Computed properties of Nb2SiS (Imm2)

This crystal was modelled from Nb2GeS (Imm2; itself made from NbP by substitution) by replacing Ge by Si.

The geometry is from PBEsol (VASP, 500 eV cutoff) under symmetry constraints. Values from the machine-learned potential SevenNet-0 follow a separate relaxation.

Computing times, on virtual CPUs of a shared server
Method | k-points | One run
PBEsol (VASP) | 12×12×12 | 3.1 min on 1 CPU
revTPSS (VASP) | 12×12×12 | 4.8 min on 4 CPUs
SevenNet-0 | n/a | under 1 s on 1 CPU
One run is the wall time to compute the 4-atom cell from scratch, at fixed geometry with those k-points, plus any analysis of its bands, orbitals and charges, which differs between methods.

The density of states is a broadened average over interpolated bands, and can be 20% or more from the value at the Fermi level itself. The orbitals' densities at the program's own Fermi level add up to more than the PBEsol density of states. Two such values in three are over 10% too low, and some by half. The formation energy's elemental references include the S8 molecule. The Fermi velocity is from interpolated bands, which at times puts it 10 to 20% too low.

The crystal is orthorhombic (Imm2). Its primitive cell in extended XYZ format, in Å:
4
Lattice="0 -3.2586 0 -3.4326 0 0 1.7163 -1.6293 -5.6438" pbc="T T T"
S -1.716 -1.629 -4.72
Si 0 -1.629 -1.885
Nb 0 -3.259 -5.613
Nb -1.716 -3.259 -2.848

Property | PBEsol | SevenNet-0
Formation energy (eV/atom) | −0.826 | −0.744
Volume per atom (Å³) | 15.78 | 16.49
Bulk modulus (GPa) | n/a | 116
Density of states at E_F (states/eV per atom) | 0.19 | n/a
Mean Fermi velocity (10⁵ m/s) | 3.2 | n/a

It has no band gap in PBEsol, and the states at the Fermi level are mainly Nb d.

At 0 K, SevenNet-0 finds it unstable, with imaginary vibration in a supercell of 16 atoms (down to 60i cm⁻¹).